Relaxed structures: Ba2LiOsO6

Films of Ba2LiOsO6 with (110) faces were cut to different thicknesses. Each has the bulk's composition, and bare surfaces. The in-plane lattice was held at the bulk's, and all atoms relaxed.

Ba2LiOsO6 (Fm-3m), relaxed in PBEsol (Quantum ESPRESSO):
{"group": "Fm-3m", "cell": {"a": 8.049}, "sites": [["Ba", "8c", 0.25, 0.25, 0.25], ["Li", "4b", 0, 0, 0.5], ["O", "24e", 0, 0, 0.2347], ["Os", "4a", 0, 0, 0]]}

The (110) surface of Ba2LiOsO6 (Fm-3m), 5.7 Å film, relaxed in PBEsol (Quantum ESPRESSO):
20
Lattice="5.6913 0 0 0 8.0487 0 0 0 18.5378" pbc="T T F"
O 1.434 4.024 6.706
O 4.257 4.024 6.706
Os 2.846 4.024 7.806
O 2.846 2.098 7.882
O 2.846 5.951 7.882
Ba 0 2.099 7.97
Ba 0 5.949 7.97
Li 2.846 0 8.144
O 1.292 0 9.225
O 4.399 0 9.225
O 1.553 4.024 9.313
O 4.138 4.024 9.313
Li 0 4.024 10.394
Ba 2.846 1.925 10.568
Ba 2.846 6.124 10.568
Os 0 0 10.732
O 0 1.927 10.656
O 0 6.122 10.656
O 1.411 0 11.832
O 4.28 0 11.832

The (110) surface of Ba2LiOsO6 (Fm-3m), 8.6 Å film, relaxed in PBEsol (Quantum ESPRESSO):
30
Lattice="5.6913 0 0 0 8.0487 0 0 0 21.3906" pbc="T T F"
O 1.451 4.024 6.604
O 4.24 4.024 6.604
Os 2.846 4.024 7.736
O 2.846 2.119 7.841
O 2.846 5.93 7.841
Ba 0 2.145 7.968
Ba 0 5.904 7.968
Li 2.846 0 8.252
O 1.525 4.024 9.19
O 4.167 4.024 9.19
O 1.315 0 9.308
O 4.376 0 9.308
Os 0 0 10.695
O 0 1.897 10.695
Ba 2.846 2.106 10.695
Li 0 4.024 10.695
Ba 2.846 5.942 10.695
O 0 6.152 10.695
O 1.315 0 12.082
O 4.376 0 12.082
O 1.525 4.024 12.2
O 4.167 4.024 12.2
Li 2.846 0 13.138
Ba 0 2.145 13.423
Ba 0 5.904 13.423
O 2.846 2.119 13.55
O 2.846 5.93 13.55
Os 2.846 4.024 13.654
O 1.451 4.024 14.787
O 4.24 4.024 14.787

The (110) surface of Ba2LiOsO6 (Fm-3m), 11.4 Å film, relaxed in PBEsol (Quantum ESPRESSO):
40
Lattice="5.6913 0 0 0 8.0487 0 0 0 24.2433" pbc="T T F"
O 1.455 4.024 6.628
O 4.236 4.024 6.628
Os 2.846 4.024 7.767
O 2.846 2.12 7.857
O 2.846 5.929 7.857
Ba 0 2.151 7.971
Ba 0 5.898 7.971
Li 2.846 0 8.218
O 1.531 4.024 9.219
O 4.16 4.024 9.219
O 1.31 0 9.266
O 4.381 0 9.266
Os 0 0 10.664
O 0 1.896 10.663
Ba 2.846 2.065 10.7
Ba 2.846 5.984 10.7
O 0 6.152 10.663
Li 0 4.024 10.766
O 1.349 0 11.981
O 4.342 0 11.981
O 1.497 4.024 12.262
O 4.194 4.024 12.262
Li 2.846 0 13.477
Ba 0 1.96 13.543
Ba 0 6.089 13.543
O 2.846 2.128 13.58
Os 2.846 4.024 13.579
O 2.846 5.921 13.58
O 1.314 0 15.025
O 4.377 0 15.025
O 1.535 4.024 14.977
O 4.156 4.024 14.977
Li 0 4.024 16.026
Ba 2.846 1.874 16.272
Ba 2.846 6.175 16.272
O 0 1.905 16.386
O 0 6.144 16.386
Os 0 0 16.476
O 1.39 0 17.616
O 4.301 0 17.616
